Relaxed structures: Cu2ZnSnSe4

In Cu2ZnSnSe4, every Sn atom was replaced by Ti, Ge, Zr or Hf. Each began in the structure of Cu2ZnSnSe4, and the atoms and the lattice relaxed within its symmetry.

Cu2ZnSnSe4 (I-42m), relaxed in PBE (CP2K):
{"group": "I-42m", "cell": {"a": 5.792, "c": 11.61}, "sites": [["Cu", "4d", 0, 0.5, 0.25], ["Se", "8i", 0.2402, 0.2402, 0.135], ["Sn", "2b", 0, 0, 0.5], ["Zn", "2a", 0, 0, 0]]}

Cu2ZnTiSe4 (I-42m), relaxed in PBE (CP2K):
{"group": "I-42m", "cell": {"a": 5.699, "c": 11.265}, "sites": [["Cu", "4d", 0, 0.5, 0.25], ["Se", "8i", 0.2451, 0.2451, 0.627], ["Ti", "2b", 0, 0, 0.5], ["Zn", "2a", 0, 0, 0]]}

Cu2ZnGeSe4 (I-42m), relaxed in PBE (CP2K):
{"group": "I-42m", "cell": {"a": 5.68, "c": 11.383}, "sites": [["Cu", "4d", 0, 0.5, 0.25], ["Ge", "2b", 0, 0, 0.5], ["Se", "8i", 0.2458, 0.2458, 0.6297], ["Zn", "2a", 0, 0, 0]]}

Cu2ZnZrSe4 (I-42m), relaxed in PBE (CP2K):
{"group": "I-42m", "cell": {"a": 5.804, "c": 11.395}, "sites": [["Cu", "4d", 0, 0.5, 0.25], ["Se", "8i", 0.2447, 0.2447, 0.1311], ["Zn", "2a", 0, 0, 0], ["Zr", "2b", 0, 0, 0.5]]}

Cu2ZnHfSe4 (I-42m), relaxed in PBEsol (GPAW):
{"group": "I-42m", "cell": {"a": 5.686, "c": 11.12}, "sites": [["Cu", "4d", 0, 0.5, 0.25], ["Hf", "2b", 0, 0, 0.5], ["Se", "8i", 0.2439, 0.2439, 0.1319], ["Zn", "2a", 0, 0, 0]]}

Cu2ZnHfSe4 (I-42m), relaxed in PBE (CP2K):
{"group": "I-42m", "cell": {"a": 5.774, "c": 11.405}, "sites": [["Cu", "4d", 0, 0.5, 0.25], ["Hf", "2b", 0, 0, 0.5], ["Se", "8i", 0.247, 0.247, 0.1301], ["Zn", "2a", 0, 0, 0]]}

Cu2ZnGeSe4 (I-42m), held on the lattice of Cu2ZnSnSe4, relaxed in PBEsol (GPAW):
{"group": "I-42m", "cell": {"a": 5.665, "c": 11.33}, "sites": [["Cu", "4d", 0, 0.5, 0.25], ["Ge", "2b", 0, 0, 0.5], ["Se", "8i", 0.2461, 0.2461, 0.6303], ["Zn", "2a", 0, 0, 0]]}

Cu2ZnGeSe4 (I-42m), held on the lattice of Cu2ZnSnSe4, relaxed in PBE (CP2K):
{"group": "I-42m", "cell": {"a": 5.792, "c": 11.61}, "sites": [["Cu", "4d", 0, 0.5, 0.25], ["Ge", "2b", 0, 0, 0.5], ["Se", "8i", 0.2452, 0.2452, 0.6294], ["Zn", "2a", 0, 0, 0]]}
